Relaxed structures from a DFT study of As on O's site in Ga2O3 (C2/m)

They can include metastable forms and reference structures, such as a clean host or a free molecule. Learned potentials proposed many of the starting structures, and made any amorphous part.

A periodic cell (AsGa64O95, charge +2, atomic moments summing to 0.7 μB), relaxed in r2SCAN:
160
Lattice="0 -12.1589 0 10.8679 0 5.6456 -2.7772 -6.0795 11.2817" pbc="T T T"
O -0.249 -10.627 1.404
O -0.271 -7.586 1.391
O -0.246 -4.529 1.439
O -0.232 -1.532 1.438
Ga 0.748 -12.146 1.691
Ga 0.742 -9.099 1.666
Ga 0.732 -6.07 1.677
Ga 0.791 -3.036 1.672
O 3.453 -10.606 2.128
O 3.52 -1.526 2.094
O 3.552 -7.591 2.204
O 3.57 -4.554 2.205
O 1.212 -9.111 3.449
O 1.172 -12.149 3.493
O 1.212 -6.055 3.454
O 1.436 -2.934 3.461
Ga 3.342 -2.07 3.782
Ga 3.749 -10.491 3.905
Ga 4.03 -7.612 3.977
Ga 4.076 -4.672 3.978
O 4.998 -9.146 4.235
O 4.906 -3.044 4.217
O 5.072 -6.143 4.289
O -1.037 -4.527 4.255
Ga 7.292 -12.199 4.505
Ga 0.727 -10.594 4.621
Ga 6.944 -9.124 4.608
Ga 0.819 -7.582 4.604
Ga 6.978 -6.098 4.613
Ga 0.851 -4.56 4.634
Ga 6.915 -3.063 4.616
Ga 0.687 -13.622 4.697
As 4.946 -12.325 4.698
O 8.981 -12.172 5.303
O 2.573 -10.581 5.344
O 8.862 -9.116 5.302
O 2.704 -7.592 5.295
O 8.852 -6.077 5.302
O 2.724 -4.55 5.294
O 8.872 -3.072 5.308
O 2.606 -13.662 5.37
O 0.557 -12.136 6.038
O 6.853 -10.605 5.997
O 0.607 -9.079 6.01
O 6.788 -7.608 6.002
O 0.658 -6.062 6.005
O 6.772 -4.565 5.991
O 0.628 -3.032 5.996
O 6.888 -1.632 6.04
O 4.593 -12.176 6.585
Ga 2.397 -12.124 6.709
Ga 8.729 -10.615 6.711
Ga 2.517 -9.091 6.698
Ga 8.686 -7.597 6.698
Ga 2.539 -6.073 6.692
Ga 8.699 -4.558 6.691
Ga 2.535 -3.033 6.741
Ga 8.746 -1.569 6.722
O -1.711 -13.687 7.005
O -1.718 -10.613 7.02
O 4.453 -9.124 6.995
O -1.704 -7.578 7.024
O 4.44 -6.075 7.026
O -1.694 -4.558 7.007
O 4.457 -3.029 7.01
Ga -0.712 -15.2 7.317
Ga 5.555 -13.753 7.311
Ga -0.782 -12.147 7.348
Ga 5.533 -10.574 7.288
Ga -0.717 -9.097 7.318
Ga 5.444 -7.59 7.297
Ga -0.688 -6.07 7.298
Ga 5.448 -4.565 7.305
O 8.325 -12.166 7.82
O 2.186 -7.585 7.85
O 2.238 -13.636 7.857
O 2.238 -10.635 7.857
O 8.309 -9.109 7.857
O 8.326 -6.067 7.851
O 2.183 -4.552 7.854
O 8.315 -3.065 7.869
O -0.167 -15.18 9.065
O 5.91 -13.653 9.077
O -0.195 -12.157 9.077
O 5.9 -10.661 9.057
O -0.175 -9.128 9.068
O 5.916 -7.596 9.07
O -0.206 -6.07 9.069
O 5.915 -4.546 9.078
Ga 2.663 -13.665 9.644
Ga 8.734 -12.147 9.606
Ga 2.677 -10.627 9.635
Ga 8.764 -9.082 9.631
Ga 2.68 -7.581 9.61
Ga 8.806 -6.051 9.624
Ga 2.671 -4.552 9.621
Ga 8.752 -3.057 9.639
O 3.678 -12.15 9.845
O 3.654 -15.187 9.905
O 9.734 -13.678 9.893
O 9.732 -10.627 9.906
O 3.663 -9.106 9.903
O -2.439 -7.632 9.908
O 9.787 -7.58 9.912
O 3.655 -6.065 9.962
Ga -0.547 -16.7 10.223
Ga 5.55 -15.199 10.247
Ga -0.573 -13.672 10.234
Ga -0.569 -10.641 10.229
Ga 5.559 -9.107 10.233
Ga -0.541 -7.602 10.218
Ga 5.577 -6.073 10.23
Ga 5.554 -12.153 10.267
O 1.336 -16.714 10.924
O 7.424 -15.198 10.935
O 1.328 -13.663 10.931
O 7.43 -12.157 10.934
O 1.339 -10.648 10.921
O 7.425 -9.108 10.926
O 1.344 -7.583 10.908
O 7.457 -6.06 10.925
O -0.732 -15.171 11.608
O 5.373 -13.679 11.635
O -0.728 -12.151 11.633
O 5.379 -10.632 11.627
O -0.704 -9.138 11.609
O 5.383 -7.575 11.636
O -0.74 -6.076 11.614
O 5.379 -4.565 11.64
Ga 1.194 -9.142 12.245
Ga 1.149 -15.167 12.294
Ga 7.249 -13.679 12.344
Ga 1.147 -12.157 12.328
Ga 7.255 -10.626 12.338
Ga 7.263 -7.589 12.335
Ga 1.142 -6.057 12.28
Ga 7.263 -4.557 12.34
O 3.06 -12.16 12.646
O 3.067 -9.12 12.648
O 3.046 -15.201 12.666
O 3.009 -6.079 12.841
Ga 4.052 -16.71 12.941
Ga 4.058 -7.606 12.944
Ga 4.048 -13.682 12.959
Ga 4.057 -10.642 12.951
O 6.902 -15.199 13.493
O 6.897 -12.152 13.493
O 6.906 -9.112 13.49
O 6.91 -6.073 13.506
O 4.582 -16.707 14.707
O 4.537 -13.698 14.727
O 4.488 -10.643 14.733
O 4.628 -7.682 14.698
Ga 7.526 -6.08 15.236
Ga 7.393 -15.188 15.262
Ga 7.395 -12.158 15.263
Ga 7.393 -9.13 15.26
O 8.429 -16.685 15.54
O 8.398 -13.672 15.532
O 8.398 -10.646 15.548

A periodic cell (AsGa64O95, charge +5), relaxed in r2SCAN:
160
Lattice="0 -12.1589 0 10.8679 0 5.6456 -2.7772 -6.0795 11.2817" pbc="T T T"
O -0.302 -10.642 1.389
O -0.291 -4.5 1.412
O -0.278 -1.526 1.415
Ga 0.619 -9.089 1.543
Ga 0.706 -12.157 1.678
Ga 0.659 -6.05 1.675
Ga 0.757 -3.014 1.664
O 3.557 -1.53 2.115
O 3.592 -4.652 2.178
O 3.571 -10.566 2.339
O 3.572 -7.725 2.281
Ga 5.241 -7.523 3.103
O 1.125 -9.026 3.367
O 1.449 -2.94 3.44
O 1.159 -12.142 3.466
O 1.123 -6.077 3.452
Ga 2.915 -8.651 3.814
Ga 3.359 -2.085 3.799
As 4.26 -10.934 3.942
Ga 4.003 -4.773 3.986
O 4.885 -9.19 4.17
O 4.829 -3.123 4.223
O 5.068 -6.204 4.351
Ga 7.135 -12.202 4.619
Ga 0.718 -10.643 4.592
Ga 0.803 -4.554 4.606
Ga 6.813 -3.022 4.59
Ga 0.717 -13.616 4.681
Ga 6.989 -9.195 4.711
Ga 0.612 -7.501 4.723
Ga 6.96 -5.983 4.732
O 2.791 -10.39 4.908
O 2.624 -13.63 5.349
O 8.903 -12.171 5.288
O 8.832 -9.154 5.269
O 2.543 -7.636 5.298
O 8.811 -6.073 5.278
O 2.658 -4.606 5.288
O 8.775 -3.017 5.282
O 6.718 -1.481 5.927
O 0.658 -12.09 6.021
O 6.739 -10.687 5.975
O 0.595 -9.179 5.965
O 6.767 -7.625 5.982
O 0.568 -6.048 6.034
O 6.728 -4.503 6.011
O 0.621 -3.038 5.976
Ga 8.681 -10.645 6.716
Ga 2.495 -9.048 6.739
Ga 8.634 -7.57 6.714
Ga 2.495 -6.07 6.687
Ga 8.666 -4.506 6.692
Ga 2.487 -3.071 6.732
Ga 8.681 -1.538 6.69
Ga 2.487 -12.241 6.791
O 4.4 -12.121 6.819
O 4.416 -9.104 6.943
O -1.658 -13.682 7.001
O 10.528 -7.561 6.978
O 4.395 -6.072 7.021
O 4.382 -3.033 7.014
Ga 5.375 -13.658 7.219
Ga -0.697 -15.222 7.315
Ga -0.72 -12.138 7.321
Ga 5.392 -10.621 7.29
Ga -0.76 -9.141 7.287
Ga 5.406 -7.586 7.289
Ga -0.772 -6.075 7.33
Ga 5.385 -4.549 7.307
O 8.288 -12.168 7.812
O 2.209 -10.637 7.764
O 8.269 -9.115 7.82
O 8.278 -6.034 7.827
O 8.263 -3.016 7.84
O 2.126 -13.715 7.898
O 2.11 -7.567 7.852
O 2.12 -4.568 7.864
O 5.869 -13.652 8.979
O 5.889 -10.615 9.042
O -0.206 -9.156 9.039
O -0.201 -15.205 9.086
O -0.21 -12.165 9.079
O 5.889 -7.599 9.063
O -0.251 -6.085 9.089
O 5.897 -4.573 9.062
Ga 2.664 -13.685 9.649
Ga 8.752 -12.144 9.584
Ga 2.642 -10.631 9.569
Ga 8.67 -9.113 9.613
Ga 2.654 -7.585 9.597
Ga 8.724 -6.031 9.61
Ga 2.664 -4.562 9.605
Ga 8.76 -3.032 9.6
O 9.758 -13.667 9.885
O 3.629 -12.149 9.895
O 9.732 -10.606 9.861
O 3.623 -9.117 9.856
O 9.672 -7.59 9.895
O 9.79 -4.53 9.877
O 3.636 -15.203 9.966
O 3.625 -6.075 9.954
Ga 5.579 -15.195 10.133
Ga -0.605 -16.727 10.217
Ga -0.619 -13.685 10.201
Ga 5.572 -12.137 10.154
Ga -0.625 -10.644 10.205
Ga 5.513 -9.109 10.235
Ga -0.573 -7.642 10.187
Ga 5.54 -6.086 10.234
O 7.443 -15.203 10.902
O 7.445 -12.142 10.9
O 1.316 -10.673 10.889
O 7.371 -9.129 10.939
O 1.307 -7.607 10.891
O 7.41 -6.061 10.933
O 1.33 -16.719 10.957
O 1.311 -13.672 10.956
O 5.485 -13.676 11.459
O -0.728 -15.193 11.641
O -0.778 -12.193 11.635
O 5.323 -10.687 11.623
O -0.718 -9.15 11.609
O 5.332 -7.587 11.64
O 5.353 -4.549 11.631
O -0.736 -6.034 11.654
Ga 1.173 -15.222 12.178
Ga 1.084 -12.132 12.198
Ga 1.129 -6.131 12.22
Ga 7.348 -13.681 12.255
Ga 7.202 -10.649 12.329
Ga 1.166 -9.169 12.255
Ga 7.215 -7.606 12.345
Ga 7.223 -4.563 12.318
O 3.036 -9.173 12.617
O 9.111 -10.659 12.66
O 9.131 -7.61 12.658
O 2.969 -6.055 12.735
O 9.12 -4.543 12.685
O 3.074 -15.117 12.766
Ga 4.388 -13.741 12.814
O 3.05 -12.346 12.821
Ga 4.041 -16.727 12.922
Ga 3.971 -7.611 12.914
Ga 4.023 -10.692 12.96
O 6.789 -15.157 13.451
O 6.808 -12.216 13.46
O 6.843 -9.129 13.496
O 6.868 -6.075 13.507
O 4.347 -16.756 14.749
O 4.347 -13.748 14.702
O 4.439 -10.631 14.74
O 4.347 -7.585 14.712
Ga 7.362 -15.202 15.203
Ga 7.359 -12.171 15.226
Ga 7.463 -6.093 15.244
Ga 7.342 -9.13 15.264
O 8.375 -16.693 15.547
O 8.358 -13.69 15.513
O 8.343 -10.655 15.544
O 8.393 -7.637 15.565

A periodic cell (AsGa64O95, charge +4, atomic moments summing to 0.7 μB), relaxed in r2SCAN:
160
Lattice="0 -12.1589 0 10.8679 0 5.6456 -2.7772 -6.0795 11.2817" pbc="T T T"
O -0.235 -10.638 1.417
O -0.303 -7.632 1.444
O -0.301 -4.515 1.444
O -0.236 -1.513 1.431
Ga 0.777 -12.154 1.731
Ga 0.762 -9.116 1.698
Ga 0.674 -6.074 1.681
Ga 0.767 -3.033 1.699
O 3.573 -10.647 2.129
O 3.567 -1.516 2.125
O 3.544 -7.593 2.242
O 3.542 -4.567 2.243
O 1.223 -12.156 3.519
O 1.39 -9.213 3.473
O 1.173 -6.077 3.454
O 1.409 -2.934 3.476
Ga 3.468 -10.254 3.847
Ga 3.418 -1.952 3.832
Ga 4.055 -7.553 4.004
Ga 4.061 -4.619 4.004
O 4.938 -9.171 4.243
O 4.926 -2.991 4.239
O 5.075 -6.086 4.328
Ga 6.88 -9.097 4.579
Ga 0.836 -7.6 4.613
Ga 6.972 -6.08 4.638
Ga 0.836 -4.562 4.624
Ga 6.87 -3.061 4.58
Ga 0.702 -13.645 4.71
Ga 0.706 -10.66 4.702
As 5.885 -12.155 5.017
O 9.043 -12.155 5.235
O 8.764 -9.213 5.296
O 2.707 -7.601 5.31
O 8.827 -6.077 5.349
O 2.709 -4.554 5.308
O 8.76 -2.94 5.297
O 2.649 -13.651 5.393
O 2.649 -10.661 5.392
O 6.577 -10.736 5.984
O 0.613 -9.11 6.004
O 6.767 -7.636 6.009
O 0.65 -6.077 5.997
O 6.762 -4.518 6.009
O 0.612 -3.044 6.005
O 6.572 -1.417 5.98
O 0.589 -12.153 6.057
Ga 8.758 -10.637 6.689
Ga 8.649 -7.603 6.742
Ga 2.539 -6.078 6.697
Ga 8.648 -4.549 6.742
Ga 8.758 -1.517 6.69
Ga 2.488 -12.156 6.762
Ga 2.497 -9.101 6.751
Ga 2.498 -3.049 6.752
O -1.7 -13.689 7.024
O 4.479 -12.156 6.966
O -1.7 -10.621 7.02
O 4.415 -9.079 7.053
O -1.706 -7.568 7.079
O 4.44 -6.078 7.056
O -1.707 -4.579 7.072
O 4.413 -3.073 7.054
Ga -0.715 -15.205 7.342
Ga -0.715 -9.104 7.338
Ga 5.452 -7.583 7.338
Ga -0.653 -6.073 7.314
Ga 5.447 -4.57 7.34
Ga -0.756 -12.154 7.36
Ga 5.35 -13.734 7.458
Ga 5.348 -10.579 7.46
O 8.298 -12.157 7.769
O 8.257 -9.16 7.835
O 8.254 -2.993 7.836
O 2.2 -13.674 7.895
O 2.205 -10.636 7.894
O 2.136 -7.576 7.863
O 8.296 -6.075 7.899
O 2.137 -4.575 7.861
O -0.154 -15.154 9.084
O 5.962 -13.667 9.146
O -0.24 -12.153 9.106
O 5.961 -10.643 9.147
O -0.16 -9.153 9.083
O 5.96 -7.598 9.102
O -0.264 -6.075 9.108
O 5.959 -4.552 9.102
Ga 8.711 -12.159 9.586
Ga 8.737 -9.114 9.618
Ga 2.689 -7.591 9.603
Ga 2.687 -4.557 9.603
Ga 8.738 -3.042 9.619
Ga 2.653 -13.673 9.676
Ga 2.654 -10.634 9.676
Ga 8.811 -6.077 9.675
O -2.374 -16.593 9.945
O 3.673 -15.194 9.917
O 9.739 -13.671 9.867
O 3.676 -12.154 9.897
O 9.739 -10.645 9.86
O 3.674 -9.114 9.921
O 9.795 -7.628 9.906
O 3.673 -6.074 9.948
O 9.8 -4.526 9.901
O -2.379 -7.715 9.961
Ga -0.481 -16.663 10.244
Ga -0.482 -7.645 10.242
Ga 5.591 -6.075 10.237
Ga 5.574 -15.203 10.276
Ga -0.596 -13.659 10.252
Ga 5.555 -12.155 10.322
Ga -0.599 -10.648 10.253
Ga 5.575 -9.107 10.277
O 1.365 -16.712 10.926
O 1.305 -13.645 10.948
O 1.305 -10.668 10.947
O 1.365 -7.6 10.924
O 7.447 -15.205 10.959
O 7.447 -12.156 10.954
O 7.447 -9.106 10.96
O 7.472 -6.075 11.027
O -0.711 -15.174 11.649
O -0.711 -9.143 11.648
O 5.402 -7.573 11.649
O -0.733 -6.076 11.633
O 5.402 -4.581 11.65
O 5.392 -13.682 11.673
O -0.768 -12.157 11.66
O 5.393 -10.63 11.674
Ga 1.148 -15.137 12.291
Ga 1.151 -9.181 12.288
Ga 7.28 -7.62 12.346
Ga 1.153 -6.081 12.266
Ga 7.272 -13.672 12.36
Ga 1.123 -12.159 12.352
Ga 7.272 -10.638 12.361
Ga 7.277 -4.528 12.352
O 3.021 -15.126 12.627
O 3.021 -9.194 12.631
O 3.041 -12.16 12.683
O 3.03 -6.081 12.742
Ga 3.952 -16.657 12.797
Ga 3.954 -7.665 12.797
Ga 4.065 -13.652 12.975
Ga 4.065 -10.67 12.975
O 6.914 -15.199 13.512
O 6.899 -12.155 13.518
O 6.917 -9.107 13.51
O 6.83 -6.075 13.734
O 4.558 -16.572 14.556
O 4.558 -7.749 14.556
O 4.515 -13.676 14.751
O 4.513 -10.642 14.753
Ga 5.262 -6.081 14.917
Ga 7.352 -15.179 15.286
Ga 7.372 -12.155 15.291
Ga 7.349 -9.13 15.285
Ga 7.842 -6.075 15.383
O 8.353 -13.676 15.599
O 8.351 -10.632 15.598

A periodic cell (AsGa32O47, charge -1), relaxed in r2SCAN:
80
Lattice="7.5168 1.5199 -5.6385 -6.1282 7.5993 -0.0024 4.7396 7.5993 5.6432" pbc="T T T"
Ga 5.369 3.061 -4.55
Ga 5.301 6.054 -4.628
O 1.155 7.599 -4.273
O 7.266 3.052 -4.222
Ga 8.246 4.596 -3.957
Ga 2.147 6.076 -3.966
Ga 2.147 9.127 -3.945
O 4.688 7.497 -3.525
O 4.974 1.516 -3.44
O 4.949 4.551 -3.416
O 2.566 3.042 -2.233
O 2.585 6.071 -2.18
O 8.977 7.486 -2.216
O 2.57 9.114 -2.159
O 2.567 12.15 -2.175
As 6.57 9.098 -1.857
Ga 5.419 4.486 -1.651
Ga 5.209 7.39 -1.722
Ga -0.721 9.08 -1.658
Ga 5.223 10.831 -1.736
Ga -0.709 6.065 -1.637
O 0.318 7.579 -1.539
O 0.283 4.558 -1.36
O 6.4 5.987 -1.367
O 6.388 12.247 -1.407
O 0.282 10.583 -1.35
Ga 2.208 1.528 -1.069
Ga 2.182 4.555 -1.047
Ga 8.33 6.08 -1.025
Ga 2.15 7.589 -0.988
Ga 8.614 9.116 -0.975
Ga 2.165 10.633 -1
O 4.079 4.542 -0.357
O -2.055 6.073 -0.365
O -2.062 9.13 -0.381
O 4.01 7.539 -0.311
O 10.358 9.126 -0.294
O 4.023 10.698 -0.321
O 4.122 13.66 -0.308
O 1.993 3.086 0.306
O -4.103 7.603 0.31
O 8.147 13.632 0.299
O 1.993 6.062 0.381
O 8.252 7.544 0.398
O 2.021 9.12 0.387
O 8.251 10.685 0.383
O 2.002 12.164 0.374
O -0.252 7.607 1.022
Ga 3.924 9.13 1.037
Ga -2.228 10.655 1
Ga 3.881 6.082 1.066
Ga -2.23 7.596 1.09
Ga 3.934 12.168 1.061
Ga 3.988 15.159 1.109
O 5.852 9.118 1.314
O -0.319 4.588 1.444
O 5.811 6.079 1.373
O -0.326 10.604 1.406
O 5.861 12.168 1.387
Ga 6.842 7.589 1.618
Ga 6.853 10.639 1.625
Ga 0.665 6.127 1.744
Ga 0.675 9.079 1.733
Ga 0.662 12.145 1.668
O -2.824 9.21 2.104
O 3.571 4.557 2.185
O 3.585 7.623 2.21
O 3.621 10.651 2.198
O 3.571 13.654 2.233
O 1.445 9.231 3.414
O 1.193 12.163 3.422
O 1.168 15.206 3.403
Ga 4.103 7.63 3.956
Ga 4.018 10.648 3.976
Ga -2.13 12.232 3.966
O -1.074 13.703 4.236
O 5.053 9.153 4.257
Ga 0.797 10.635 4.581
Ga 0.822 13.678 4.575
O 2.746 10.66 5.326

A periodic cell (AsGa32O47, charge +1), relaxed in r2SCAN:
80
Lattice="7.5168 1.5199 -5.6385 -6.1282 7.5993 -0.0024 4.7396 7.5993 5.6432" pbc="T T T"
O 3.403 6.059 -5.342
Ga 5.356 3.076 -4.565
Ga 5.297 6.061 -4.647
O 7.249 3.074 -4.256
O 1.114 7.592 -4.19
Ga 2.13 6.074 -3.984
Ga 2.093 9.136 -3.96
O 4.73 7.54 -3.538
O 4.979 1.519 -3.444
O 4.923 4.572 -3.436
O 2.572 3.032 -2.266
O 2.583 6.103 -2.188
O 8.893 7.542 -2.201
O 2.517 9.126 -2.167
O 2.582 12.164 -2.192
Ga 5.114 7.309 -1.765
Ga 5.122 10.932 -1.767
Ga 5.398 4.483 -1.672
Ga -0.743 9.087 -1.672
Ga -0.719 6.071 -1.648
As 6.465 9.113 -1.502
O 0.287 4.573 -1.382
O 6.385 5.994 -1.401
O 0.257 10.591 -1.361
O 6.38 12.255 -1.442
O 0.219 7.592 -1.203
Ga 2.2 1.544 -1.071
Ga 2.179 4.56 -1.083
Ga 8.316 6.082 -1.02
Ga 2.119 7.61 -1.016
Ga 8.683 9.135 -1.044
Ga 2.127 10.656 -1.013
O 4.056 4.567 -0.373
O -2.049 6.118 -0.343
O 3.976 7.554 -0.327
O -2.057 9.105 -0.349
O 10.393 9.132 -0.308
O 3.977 10.696 -0.333
O 4.11 13.674 -0.322
O 1.999 3.087 0.289
O -4.157 7.613 0.295
O 8.25 10.675 0.346
O 1.963 6.103 0.378
O 8.248 7.569 0.362
O 1.963 9.107 0.391
O 1.989 12.181 0.367
Ga -2.328 7.609 1.041
Ga 3.892 9.134 1.005
O 5.919 9.122 0.96
Ga -2.243 10.677 0.988
Ga 3.878 6.093 1.056
Ga 3.918 12.18 1.06
Ga 3.974 15.174 1.08
O -0.325 4.589 1.42
O 5.802 6.101 1.359
O -0.346 10.633 1.389
O 5.852 12.162 1.361
Ga 6.857 7.593 1.595
Ga 6.864 10.648 1.598
Ga 0.728 3.075 1.662
Ga 0.703 6.07 1.731
Ga 0.69 9.159 1.733
Ga 0.653 12.173 1.666
O -0.457 7.611 1.883
O -2.8 9.196 2.098
O 3.533 4.577 2.183
O 3.612 7.644 2.198
O 3.63 10.636 2.175
O 3.571 13.68 2.232
O 1.365 9.204 3.433
O 1.202 12.17 3.416
O 1.141 15.23 3.38
Ga 4.144 7.643 3.95
Ga 4.017 10.665 3.962
Ga -2.132 12.254 3.961
O 5.076 9.181 4.164
O -1.071 13.704 4.255
Ga 0.788 10.659 4.592
Ga 0.818 13.685 4.562
O 2.736 10.669 5.296

A periodic cell (AsGa32O47, charge +5), relaxed in HSE06:
80
Lattice="7.5168 1.5199 -5.6385 -6.1282 7.5993 -0.0024 4.7396 7.5993 5.6432" pbc="T T T"
O 3.466 5.973 -5.32
Ga 5.32 5.978 -4.698
Ga 5.345 2.913 -4.529
O 7.228 2.921 -4.299
O 1.174 7.511 -4.162
Ga 2.228 6.035 -3.935
Ga 2.152 9.049 -3.941
O 4.944 7.569 -3.574
O 4.963 4.469 -3.494
O 4.974 1.4 -3.421
O 8.418 4.608 -2.302
O 2.68 3.031 -2.156
O 8.485 7.517 -2.166
O 2.869 6.157 -2.141
O 2.554 9.086 -2.139
Ga 4.056 12.455 -2.08
Ga 4.67 7.124 -1.878
Ga -0.632 6.017 -1.756
Ga 5.324 4.392 -1.706
Ga -0.721 9.01 -1.662
As 5.633 10.317 -1.588
O 0.4 4.549 -1.438
O 6.091 6.035 -1.429
O 0.233 10.546 -1.368
O 0.293 7.525 -1.307
O 6.518 11.836 -1.296
Ga 2.236 1.517 -1.033
Ga 2.243 4.524 -0.978
Ga 7.878 6.145 -0.98
Ga 8.589 9.002 -1.008
Ga 2.081 10.552 -1
Ga 2.124 7.617 -0.902
O 4.172 10.839 -0.65
O -1.997 6.015 -0.471
O 4.404 13.482 -0.546
O 4.096 4.528 -0.265
O 4.037 7.635 -0.251
O 10.332 8.984 -0.305
O -1.994 9.075 -0.272
O 2.028 12.171 0.237
O 8.173 7.528 0.34
O 2.084 3.02 0.422
O 2.039 6.043 0.438
O -4.009 7.636 0.402
O 2.067 9.144 0.422
O 8.248 10.479 0.354
Ga -2.147 7.477 0.887
Ga -2.098 10.606 0.966
Ga 4.114 12.175 0.962
Ga 3.938 6.071 1.095
Ga 4.035 15.131 1.068
Ga 3.944 9.021 1.194
O -0.338 4.543 1.273
O 5.878 9.127 1.253
O 5.846 6.058 1.402
O -0.254 10.594 1.384
O 5.974 12.123 1.45
Ga 0.553 2.984 1.459
O -0.361 7.603 1.478
Ga 0.735 12.131 1.584
Ga 0.614 6.048 1.67
Ga 6.836 7.6 1.673
Ga 0.711 9.081 1.702
Ga 6.931 10.589 1.713
O 3.645 10.661 2.095
O 3.609 13.605 2.118
O 3.604 7.528 2.301
O -2.408 12.04 2.403
O -2.641 9.386 2.54
O 0.776 12.071 3.449
O 1.244 15.229 3.42
O 1.199 8.968 3.458
Ga 4.124 10.646 3.887
Ga -1.279 12.13 3.945
Ga 4.143 7.598 4.047
O 5.1 9.142 4.221
O -0.931 13.792 4.447
Ga 0.933 13.736 4.579
Ga 0.95 10.468 4.657
O 2.781 10.601 5.187

A periodic cell (AsGa32O47, charge +4, net moment 1 μB), relaxed in HSE06:
80
Lattice="7.5168 1.5199 -5.6385 -6.1282 7.5993 -0.0024 4.7396 7.5993 5.6432" pbc="T T T"
O 3.449 6.004 -5.294
Ga 5.382 3.006 -4.603
Ga 5.29 5.992 -4.621
O 7.262 2.982 -4.277
O 1.161 7.596 -4.205
Ga 8.22 4.512 -3.972
Ga 2.17 6.1 -3.948
Ga 2.162 9.107 -3.903
O 4.938 1.479 -3.534
O 4.928 4.473 -3.455
O 4.959 7.562 -3.495
O 8.652 7.472 -2.389
O 2.63 3.101 -2.155
O 2.822 6.199 -2.171
O 2.524 12.144 -2.196
O 2.625 9.106 -2.134
Ga 4.744 7.094 -1.793
Ga 5.41 4.433 -1.665
Ga -0.729 6.074 -1.715
Ga -0.754 9.071 -1.738
Ga 5.237 10.74 -1.669
Ga 5.396 13.698 -1.627
O 0.332 4.603 -1.417
O 6.256 6.062 -1.426
O 0.265 7.582 -1.402
O 0.281 10.548 -1.403
O 6.374 12.146 -1.364
Ga 8.207 6.058 -1.105
Ga 2.286 1.583 -0.973
Ga 2.23 4.592 -1
Ga 2.094 7.657 -0.95
Ga 2.157 10.647 -1.037
As 7.288 9.182 -0.614
O -2.014 6.046 -0.369
O -2.008 9.112 -0.352
O 10.385 9.101 -0.431
O 3.995 13.789 -0.369
O 4.084 4.594 -0.336
O 4.042 10.677 -0.308
O 4.037 7.625 -0.19
O 1.996 6.104 0.348
O 7.863 7.725 0.286
O 1.977 12.219 0.336
O 2.063 3.059 0.4
O -4.082 7.593 0.375
O 1.996 9.137 0.391
O 7.953 10.532 0.374
Ga -2.222 7.58 1.017
Ga 4.051 15.188 1.028
Ga 3.882 6.054 1.098
Ga 3.857 9.178 1.093
Ga -2.233 10.68 1.076
Ga 3.86 12.216 1.073
O -0.352 4.441 1.281
O 5.822 9.156 1.32
O -0.36 10.726 1.339
O -0.344 7.586 1.405
O 5.8 12.257 1.435
Ga 0.535 5.989 1.495
O 5.756 6.109 1.468
Ga 0.53 9.183 1.517
Ga 0.668 12.205 1.667
Ga 6.733 7.593 1.791
Ga 6.693 10.728 1.829
O -2.531 9.09 2.212
O 3.598 10.678 2.227
O 3.486 13.744 2.171
O 3.537 4.582 2.251
O 3.495 7.629 2.461
O 1.137 9.21 3.273
O 1.202 12.157 3.416
O 1.115 15.227 3.503
Ga 1.923 7.574 3.579
Ga 4.036 10.688 4.011
Ga 4.466 7.623 4.159
O 5.158 9.252 4.256
O -0.995 13.588 4.341
Ga 0.785 10.679 4.528
Ga 0.896 13.642 4.625
O 2.643 10.511 5.252

A periodic cell (AsGa32O47, charge +3), relaxed in HSE06:
80
Lattice="7.5168 1.5199 -5.6385 -6.1282 7.5993 -0.0024 4.7396 7.5993 5.6432" pbc="T T T"
O 3.447 6.033 -5.315
Ga 5.315 5.986 -4.623
Ga 5.328 2.995 -4.527
O 7.234 2.989 -4.254
O 1.093 7.531 -4.249
Ga 2.116 6.028 -4.013
Ga 2.069 9.052 -3.971
O 4.904 7.481 -3.52
O 4.984 1.465 -3.414
O 4.954 4.506 -3.427
O 2.664 12.147 -2.27
O 2.54 2.977 -2.222
O 2.535 6.025 -2.207
O 2.521 9.039 -2.193
O 8.504 7.654 -2.15
Ga 4.526 12.338 -1.791
Ga 5.426 4.544 -1.671
Ga -0.676 6.044 -1.67
Ga 5.219 7.569 -1.716
Ga -0.697 9.084 -1.651
As 5.741 9.88 -1.565
O 0.271 4.503 -1.39
O 0.293 10.622 -1.373
O 6.391 12.394 -1.421
O 6.344 6.095 -1.307
O 0.273 7.564 -1.31
Ga 2.166 4.499 -1.097
Ga 2.182 10.519 -1.078
Ga 2.183 1.504 -1.039
Ga 8.246 6.151 -0.987
Ga 2.151 7.521 -1.049
Ga 8.485 9.161 -1.002
O 4.302 10.654 -0.654
O 4.083 4.521 -0.352
O -2 6.057 -0.365
O 4.004 13.551 -0.399
O 3.984 7.469 -0.286
O -1.999 9.085 -0.289
O 10.251 9.051 -0.305
O 2.132 12.024 0.228
O 2.089 2.975 0.37
O 1.966 5.976 0.393
O -4.049 7.634 0.424
O 8.129 7.571 0.4
O 2.064 9.101 0.391
O 8.18 10.574 0.377
Ga -2.117 10.596 0.914
Ga 3.815 6.009 0.981
Ga -2.203 7.54 1.078
Ga 4.009 12.17 1.073
Ga 3.94 15.146 1.071
Ga 3.872 8.96 1.158
O 5.81 9.02 1.229
O -0.309 4.494 1.407
O -0.249 10.626 1.391
O 5.873 12.098 1.358
O 5.805 5.904 1.547
O -0.332 7.583 1.487
Ga 0.913 12.052 1.517
Ga 0.692 2.989 1.581
Ga 0.627 6.034 1.684
Ga 6.801 7.524 1.714
Ga 0.704 9.079 1.696
Ga 6.799 10.547 1.652
O 3.614 10.598 2.128
O 3.549 13.626 2.208
O 3.619 4.398 2.275
O 3.574 7.453 2.274
O -2.419 9.036 2.476
Ga -0.942 12.409 3.246
O 1.03 12.16 3.373
O 1.225 9.124 3.454
O 1.21 15.214 3.452
Ga 4.061 7.563 4.044
Ga 4.001 10.602 3.953
O 5.02 9.108 4.233
O -0.953 13.787 4.387
Ga 0.748 10.577 4.667
Ga 0.923 13.756 4.707
O 2.681 10.6 5.265
